Relaxed structures: Si

Biaxial strain was applied to pure Si in the (0001) plane. Positive strain is tensile. The atoms and the rest of the lattice relaxed, so that the only stress is the imposed one.

Si (R-3), relaxed in LDA (VASP):
{"group": "R-3", "cell": {"a": 9.339, "c": 5.588}, "sites": [["Si", "6c", 0, 0, 0.2844], ["Si", "18f", 0.0353, 0.2664, 0.2433]]}

Si (R-3), relaxed in PBEsol (SIESTA):
{"group": "R-3", "cell": {"a": 9.422, "c": 5.628}, "sites": [["Si", "6c", 0, 0, 0.2845], ["Si", "18f", 0.0358, 0.2666, 0.242]]}

Si (R-3), -2% biaxial strain in the (0001) plane, relaxed in PBE (Quantum ESPRESSO):
{"group": "R-3", "cell": {"a": 9.252, "c": 5.733}, "sites": [["Si", "6c", 0, 0, 0.2895], ["Si", "18f", 0.0331, 0.267, 0.2467]]}

Si (R-3), -2% biaxial strain in the (0001) plane, relaxed in r2SCAN (GPAW):
{"group": "R-3", "cell": {"a": 9.25, "c": 5.739}, "sites": [["Si", "6c", 0, 0, 0.2909], ["Si", "18f", 0.0331, 0.2671, 0.2506]]}

Si (R-3), -2% biaxial strain in the (0001) plane, relaxed in PBEsol (SIESTA):
{"group": "R-3", "cell": {"a": 9.235, "c": 5.703}, "sites": [["Si", "6c", 0, 0, 0.2883], ["Si", "18f", 0.034, 0.2671, 0.2418]]}

Si (R-3), -1% biaxial strain in the (0001) plane, relaxed in PBE (Quantum ESPRESSO):
{"group": "R-3", "cell": {"a": 9.346, "c": 5.695}, "sites": [["Si", "6c", 0, 0, 0.2876], ["Si", "18f", 0.0342, 0.2668, 0.2467]]}

Si (R-3), -1% biaxial strain in the (0001) plane, relaxed in r2SCAN (GPAW):
{"group": "R-3", "cell": {"a": 9.344, "c": 5.706}, "sites": [["Si", "6c", 0, 0, 0.2892], ["Si", "18f", 0.0341, 0.2669, 0.2506]]}

Si (R-3), -1% biaxial strain in the (0001) plane, relaxed in PBEsol (SIESTA):
{"group": "R-3", "cell": {"a": 9.329, "c": 5.664}, "sites": [["Si", "6c", 0, 0, 0.2864], ["Si", "18f", 0.0349, 0.2668, 0.2418]]}

Si (R-3), +1% biaxial strain in the (0001) plane, relaxed in PBE (Quantum ESPRESSO):
{"group": "R-3", "cell": {"a": 9.535, "c": 5.632}, "sites": [["Si", "6c", 0, 0, 0.2845], ["Si", "18f", 0.036, 0.2665, 0.247]]}

Si (R-3), +1% biaxial strain in the (0001) plane, relaxed in r2SCAN (GPAW):
{"group": "R-3", "cell": {"a": 9.533, "c": 5.644}, "sites": [["Si", "6c", 0, 0, 0.2863], ["Si", "18f", 0.0361, 0.2669, 0.2508]]}

Si (R-3), +1% biaxial strain in the (0001) plane, relaxed in PBEsol (SIESTA):
{"group": "R-3", "cell": {"a": 9.518, "c": 5.595}, "sites": [["Si", "6c", 0, 0, 0.2829], ["Si", "18f", 0.0366, 0.2664, 0.2424]]}

Si (R-3), +2% biaxial strain in the (0001) plane, relaxed in PBE (Quantum ESPRESSO):
{"group": "R-3", "cell": {"a": 9.629, "c": 5.603}, "sites": [["Si", "6c", 0, 0, 0.2831], ["Si", "18f", 0.0369, 0.2665, 0.2473]]}

Si (R-3), +2% biaxial strain in the (0001) plane, relaxed in LDA (VASP):
{"group": "R-3", "cell": {"a": 9.526, "c": 5.527}, "sites": [["Si", "6c", 0, 0, 0.2813], ["Si", "18f", 0.0369, 0.2662, 0.2439]]}

Si (R-3), +2% biaxial strain in the (0001) plane, relaxed in r2SCAN (GPAW):
{"group": "R-3", "cell": {"a": 9.627, "c": 5.617}, "sites": [["Si", "6c", 0, 0, 0.2851], ["Si", "18f", 0.0369, 0.2669, 0.2511]]}

Si (R-3), +2% biaxial strain in the (0001) plane, relaxed in PBEsol (SIESTA):
{"group": "R-3", "cell": {"a": 9.612, "c": 5.565}, "sites": [["Si", "6c", 0, 0, 0.2813], ["Si", "18f", 0.0373, 0.2662, 0.2429]]}

Si (R-3), +2% biaxial strain in the (0001) plane, other dimensions held, relaxed in PBE (Quantum ESPRESSO):
{"group": "R-3", "cell": {"a": 9.629, "c": 5.663}, "sites": [["Si", "6c", 0, 0, 0.2853], ["Si", "18f", 0.0363, 0.2667, 0.2495]]}

Si (R-3), +2% biaxial strain in the (0001) plane, other dimensions held, relaxed in r2SCAN (GPAW):
{"group": "R-3", "cell": {"a": 9.627, "c": 5.674}, "sites": [["Si", "6c", 0, 0, 0.2872], ["Si", "18f", 0.0365, 0.2671, 0.2529]]}

Si (R-3), +2% biaxial strain in the (0001) plane, other dimensions held, relaxed in PBEsol (SIESTA):
{"group": "R-3", "cell": {"a": 9.612, "c": 5.627}, "sites": [["Si", "6c", 0, 0, 0.2835], ["Si", "18f", 0.0367, 0.2665, 0.2453]]}
